Relaxed structures: Pb7S2Se2Te3

One point defect at a time was put into Pb7S2Se2Te3: Te vacancy (site 2 of 2); Pb vacancy (site 1 of 4). The perfect cell has 42 atoms. Its lattice was held, and the atoms relaxed.

Pb7S2Se2Te3 (C2/m), relaxed in r2SCAN:
{"group": "C2/m", "cell": {"a": 7.682, "b": 4.435, "c": 25.439, "beta": 95.78}, "sites": [["Pb", "2a", 0, 0, 0], ["Pb", "4i", 0.0719, 0.5, 0.7157], ["Pb", "4i", 0.1407, 0, 0.4219], ["Pb", "4i", 0.2094, 0.5, 0.1279], ["S", "4i", 0.1452, 0.5, 0.9357], ["Se", "4i", 0.2156, 0, 0.6469], ["Te", "2d", 0, 0.5, 0.5], ["Te", "4i", 0.0687, 0, 0.2062]]}

Pb7S2Se2Te3 (C2/m), relaxed in PBEsol:
{"group": "C2/m", "cell": {"a": 7.579, "b": 4.376, "c": 25.115, "beta": 95.77}, "sites": [["Pb", "2a", 0, 0, 0], ["Pb", "4i", 0.0719, 0.5, 0.7159], ["Pb", "4i", 0.1406, 0, 0.4217], ["Pb", "4i", 0.2092, 0.5, 0.1273], ["S", "4i", 0.1453, 0.5, 0.9358], ["Se", "4i", 0.2157, 0, 0.647], ["Te", "2d", 0, 0.5, 0.5], ["Te", "4i", 0.0686, 0, 0.2059]]}

A neutral Te vacancy (site 2 of 2) in Pb7S2Se2Te3 (C2/m), 42-atom cell, relaxed in r2SCAN:
{"group": "C2/m", "cell": {"a": 7.682, "b": 13.305, "c": 25.439, "beta": 95.78}, "sites": [["Pb", "2b", 0, 0.5, 0], ["Pb", "4g", 0, 0.1667, 0], ["Pb", "4i", 0.0703, 0, 0.7131], ["Pb", "4i", 0.1583, 0.5, 0.4256], ["Pb", "4i", 0.2105, 0, 0.1291], ["Pb", "8j", 0.071, 0.3334, 0.7137], ["Pb", "8j", 0.1344, 0.1592, 0.4253], ["Pb", "8j", 0.2098, 0.3332, 0.129], ["S", "4i", 0.1457, 0, 0.9349], ["S", "8j", 0.1448, 0.333, 0.9352], ["Se", "4i", 0.2064, 0.5, 0.6434], ["Se", "8j", 0.2187, 0.1707, 0.6436], ["Te", "4h", 0, 0.3336, 0.5], ["Te", "4i", 0.0704, 0.5, 0.2081], ["Te", "8j", 0.0687, 0.166, 0.208]]}

A neutral Te vacancy (site 2 of 2) in Pb7S2Se2Te3 (C2/m), 42-atom cell, relaxed in PBEsol:
{"group": "C2/m", "cell": {"a": 7.579, "b": 13.128, "c": 25.115, "beta": 95.77}, "sites": [["Pb", "2b", 0, 0.5, 0], ["Pb", "4g", 0, 0.1663, 0], ["Pb", "4i", 0.0699, 0, 0.7123], ["Pb", "4i", 0.1585, 0.5, 0.4255], ["Pb", "4i", 0.2109, 0, 0.1286], ["Pb", "8j", 0.0713, 0.3335, 0.7142], ["Pb", "8j", 0.1342, 0.1593, 0.4252], ["Pb", "8j", 0.2092, 0.3329, 0.1285], ["S", "4i", 0.1459, 0, 0.9349], ["S", "8j", 0.1447, 0.3329, 0.9352], ["Se", "4i", 0.2049, 0.5, 0.6432], ["Se", "8j", 0.2195, 0.1713, 0.6436], ["Te", "4h", 0, 0.3338, 0.5], ["Te", "4i", 0.0709, 0.5, 0.208], ["Te", "8j", 0.0683, 0.1658, 0.2079]]}

A neutral Pb vacancy (site 1 of 4) in Pb7S2Se2Te3 (C2/m), 42-atom cell, relaxed in r2SCAN:
41
Lattice="0 7.6818 0 -6.6527 -3.8409 0 0 -2.5606 25.3101" pbc="T T T"
S -2.182 -1.287 1.647
S -4.471 2.554 1.647
S 0 2.587 1.642
Pb -4.432 -2.568 3.208
Pb -2.22 1.273 3.208
Pb 0 5.115 3.217
Te -4.428 -0.006 5.224
Te 0 0.013 5.22
Te -2.225 3.835 5.224
Pb -2.22 -1.287 7.201
Pb -4.433 2.553 7.201
Pb 0 2.562 7.219
Se -4.446 -2.558 8.93
Se -2.207 1.283 8.93
Se 0 5.111 8.93
Pb -4.443 -0.008 10.737
Pb 0 0.001 10.74
Pb -2.21 3.833 10.737
Te 0 2.556 12.575
Te -2.217 -1.284 12.686
Te -4.435 2.557 12.686
Pb -4.443 -2.56 14.757
Pb -2.21 1.281 14.757
Pb 0 5.115 14.758
Se 0 -0.117 16.356
Se -4.33 0.053 16.362
Se -2.322 3.894 16.362
Pb -2.225 -1.278 18.143
Pb -4.427 2.563 18.143
Te -4.453 -2.543 20.08
Te -2.2 1.298 20.08
Te 0 5.111 20.09
Pb 0 -0.08 21.948
Pb -4.358 0.05 21.94
Pb -2.294 3.89 21.94
S -2.216 -1.268 23.676
S -4.437 2.573 23.676
S 0 2.559 23.763
Pb -4.491 -2.533 25.239
Pb -2.162 1.308 25.239
Pb 0 5.061 25.242

A neutral Pb vacancy (site 1 of 4) in Pb7S2Se2Te3 (C2/m), 42-atom cell, relaxed in PBEsol:
41
Lattice="0 7.5793 0 -6.5638 -3.7896 0 0 -2.5264 24.9878" pbc="T T T"
S -2.164 -1.265 1.608
S -4.4 2.525 1.608
S 0 2.536 1.603
Pb -4.373 -2.528 3.151
Pb -2.191 1.261 3.151
Pb 0 5.047 3.164
Te -4.374 -0.007 5.144
Te 0 0.01 5.141
Te -2.19 3.783 5.144
Pb -2.189 -1.271 7.108
Pb -4.375 2.519 7.108
Pb 0 2.53 7.124
Se -4.382 -2.529 8.821
Se -2.182 1.26 8.821
Se 0 5.048 8.82
Pb -4.377 -0.005 10.596
Pb 0 -0.003 10.599
Pb -2.187 3.785 10.596
Te 0 2.522 12.441
Te -2.186 -1.269 12.537
Te -4.378 2.521 12.537
Pb -4.391 -2.52 14.568
Pb -2.173 1.27 14.568
Pb 0 5.032 14.572
Se 0 -0.102 16.164
Se -4.285 0.044 16.171
Se -2.279 3.834 16.171
Pb -2.193 -1.26 17.924
Pb -4.371 2.529 17.924
Te -4.41 -2.498 19.82
Te -2.154 1.292 19.82
Te 0 5.023 19.829
Pb 0 -0.069 21.689
Pb -4.307 0.043 21.685
Pb -2.256 3.833 21.685
S -2.188 -1.251 23.379
S -4.376 2.539 23.379
S 0 2.524 23.413
Pb -4.418 -2.5 24.918
Pb -2.146 1.289 24.918
Pb 0 5.007 24.915
